MoMnNi2 (I4/mmm)

The starting structure is a calculated one from the Alexandria database (agm003183009).

Method
We optimised the atoms and lattice with plane-wave r2SCAN in our DFT code, keeping the symmetry. We then ran PBEsol+SOC (VASP) on the result. For comparison we relaxed it with PBEsol (our DFT code) and the machine-learned potential MACE-MPA-0.

Computing times, on virtual CPUs of a shared Intel Xeon server
Method | k-points | One run
r2SCAN (our DFT code) | 14×14×14 | 3.5 min on 1 CPU
PBEsol (our DFT code) | 14×14×14 | 2.3 min on 1 CPU
PBEsol+SOC (VASP) | 14×14×14 | not given
OFR2 (VASP) | 14×14×14 | not given
r2SCAN+rVV10 (our DFT code) | 14×14×14 | 1.9 min on 1 CPU
MACE-MPA-0 | n/a | under 1 s on 1 CPU
PBEsol+DMFT (w2dynamics) | 18×18×18 | not given
One run is the wall time to compute the 4-atom cell from scratch, at fixed geometry with those k-points, plus any analysis of its bands, orbitals and charges, which differs between methods. DMFT's k-points and times are for primitive cells, which can have fewer atoms, and one run covers its bands and all the iterations of its loop.

r2SCAN tends to overstate a metal's moments. The formation energy's elemental references include antiferromagnetic fcc Mn. The density of states is a broadened average over interpolated bands, and can be 20% or more from the value at the Fermi level itself. Bulk MoMnNi2 was computed with parallel spins. At its relaxed geometry under PBEsol, one antiparallel start ends within 15 meV per magnetic atom, so the true order is left open. That test may not hold for r2SCAN, which finds much larger moments.

Structure
The crystal is tetragonal (I4/mmm). Its primitive cell in fractional coordinates:
a, b, c = 4.517, 4.517, 4.517 Å; α, β, γ = 132.78°, 132.78°, 69°
Mn 0.5 0.5 0
Ni 0.75 0.25 0.5
Ni 0.25 0.75 0.5
Mo 0 0 0

Properties
Property | Method and value
Formation energy (eV/atom) | PBEsol gives −0.053, MACE-MPA-0 gives −0.045
Spin moment per atom (μB) | PBEsol gives 0.49, PBEsol+SOC gives 0.50
Volume per atom (Å³) | PBEsol gives 11.67, MACE-MPA-0 gives 12.25
Bulk modulus (GPa) | PBEsol gives 237, MACE-MPA-0 gives 183
Density of states at E_F (states/eV per atom) | PBEsol gives 0.84, PBEsol+SOC gives 0.82
Shear modulus (GPa) | PBEsol gives 106, MACE-MPA-0 gives 91

The hybrid HSE06 in our DFT code has no result, as its electronic state failed the program's own checks. Dynamical mean-field theory (PBEsol+DMFT in w2dynamics; U = 6 eV and J = 0.76 eV on Mn d; U = 3.2 eV and J = 0.53 eV on Mo d; U = 8.5 eV and J = 0.93 eV on Ni d) describes the paramagnet at 600 K. Such results depend on U and J. The paramagnet is a metal whose quasiparticles are damped, so its mass enhancement is rough. It has a mass enhancement of 3.0 and unscreened d moments of up to 1.9 μB.

Stability
At 0 K, PBEsol finds no imaginary vibration at the zone centre.